Crystal record: Pd4PtS (C2/m)

Pd4PtS was derived from Pd5Te (C2/m) by replacing 20% of the Pd by Pt in an ordered pattern, then replacing Te by S.

Our DFT code relaxed the cell in PBEsol, with our DFT code's soft PAW datasets, plane waves to 420 eV, Gaussian smearing of 0.1 eV. That geometry also served for MGGAC (VASP).

Computing times, on virtual CPUs of a shared AMD EPYC server
Method | k-points | One run
PBEsol (our DFT code) | 11×11×8 | 73 s on 1 CPU
MGGAC (VASP) | 11×11×8 | not given
One run is the wall time to compute the 6-atom cell from scratch, at fixed geometry with those k-points, plus any analysis of its bands, orbitals and charges, which differs between methods.

The cell's proportions changed by 28% as it relaxed. A machine-learned potential finds that this structure, once disturbed, distorts and gains at least 56 meV per atom. The formation energy's elemental references include the S8 molecule. MGGAC is a meta-GGA whose exchange comes from a model hole and depends on the kinetic energy density alone. The density of states is a broadened average over interpolated bands, and can be 20% or more from the value at the Fermi level itself.

data_Pd4PtS
_symmetry_space_group_name_H-M 'C2/m'
_symmetry_Int_Tables_number 12
_cell_length_a 8.92
_cell_length_b 4.24
_cell_length_c 5.369
_cell_angle_alpha 90
_cell_angle_beta 121.34
_cell_angle_gamma 90
loop_
_atom_site_label
_atom_site_fract_x
_atom_site_fract_y
_atom_site_fract_z
Pt1 0 0 0
Pd1 0.2975 0 0.6724
Pd2 0.3684 0 0.2145
S1 0 0 0.5

Method | Formation energy (eV/atom) | Volume per atom (Å³) | Density of states at E_F (states/eV per atom) | Highest phonon at Γ (cm⁻¹)
PBEsol | −0.041 | 14.45 | 0.83 | 313
MGGAC | n/a | n/a | 0.72 | n/a

It has no band gap in PBEsol, and the states at the Fermi level are mainly Pd d and Pt d. r2SCAN in our DFT code has no result, as it relaxes the parent to another structure. r2SCAN in the program VASP has no result, as it relaxes the parent to another structure.

At 0 K, PBEsol finds it unstable, with imaginary vibration at the zone centre (down to 135i cm⁻¹).